Relaxed structures: Ga3AlN3P

In Ga3AlN3P, one Ga atom in 12 (site 3 of 3) was replaced by Cd, In or Hg. All runs used one cell of 32 atoms, in which the atoms and the lattice relaxed.

Cd substituting for Ga (site 3 of 3) in Ga3AlN3P (P3m1), 1 in 12, relaxed in PBEsol (VASP):
{"group": "P3m1", "cell": {"a": 6.635, "c": 11.245}, "sites": [["Al", "1c", "2/3", "1/3", 0.2861], ["Al", "3d", 0.17, 0.3401, 0.292], ["Cd", "1a", 0, 0, 0.9803], ["Ga", "1a", 0, 0, 0.5126], ["Ga", "1c", "2/3", "1/3", 0.7407], ["Ga", "3d", 0.0058, 0.5029, 0.9629], ["Ga", "3d", 0.1673, 0.3346, 0.7404], ["Ga", "3d", 0.5006, 0.0012, 0.5136], ["N", "1a", 0, 0, 0.6855], ["N", "1c", "2/3", "1/3", 0.454], ["N", "1c", "2/3", "1/3", 0.9161], ["N", "3d", 0.1681, 0.3363, 0.4589], ["N", "3d", 0.1782, 0.3564, 0.9103], ["N", "3d", 0.5013, 0.0027, 0.685], ["P", "1a", 0, 0, 0.197], ["P", "3d", 0.0016, 0.5008, 0.1794]]}

In substituting for Ga (site 3 of 3) in Ga3AlN3P (P3m1), 1 in 12, relaxed in PBEsol (VASP):
{"group": "P3m1", "cell": {"a": 6.68, "c": 11.137}, "sites": [["Al", "1c", "2/3", "1/3", 0.2844], ["Al", "3d", 0.1725, 0.345, 0.2887], ["Ga", "1a", 0, 0, 0.5096], ["Ga", "1c", "2/3", "1/3", 0.74], ["Ga", "3d", 0.0027, 0.5013, 0.9674], ["Ga", "3d", 0.1674, 0.3349, 0.7382], ["Ga", "3d", 0.5005, 0.0009, 0.5112], ["In", "1a", 0, 0, 0.981], ["N", "1a", 0, 0, 0.6861], ["N", "1c", "2/3", "1/3", 0.4544], ["N", "1c", "2/3", "1/3", 0.9163], ["N", "3d", 0.1681, 0.3361, 0.458], ["N", "3d", 0.175, 0.3499, 0.9127], ["N", "3d", 0.5008, 0.0016, 0.6857], ["P", "1a", 0, 0, 0.2021], ["P", "3d", 0.5004, 0.0009, 0.1802]]}

Hg substituting for Ga (site 3 of 3) in Ga3AlN3P (P3m1), 1 in 12, relaxed in PBEsol (VASP):
{"group": "P3m1", "cell": {"a": 6.636, "c": 11.264}, "sites": [["Al", "1c", "2/3", "1/3", 0.286], ["Al", "3d", 0.1715, 0.343, 0.2923], ["Ga", "1a", 0, 0, 0.5118], ["Ga", "1c", "2/3", "1/3", 0.7403], ["Ga", "3d", 0.0051, 0.5025, 0.9623], ["Ga", "3d", 0.1668, 0.3337, 0.7398], ["Ga", "3d", 0.5007, 0.0014, 0.5136], ["Hg", "1a", 0, 0, 0.9895], ["N", "1a", 0, 0, 0.6845], ["N", "1c", "2/3", "1/3", 0.4536], ["N", "1c", "2/3", "1/3", 0.9156], ["N", "3d", 0.1684, 0.3369, 0.4588], ["N", "3d", 0.1792, 0.3584, 0.9091], ["N", "3d", 0.5014, 0.0029, 0.6847], ["P", "1a", 0, 0, 0.2007], ["P", "3d", 0.0012, 0.5006, 0.1788]]}
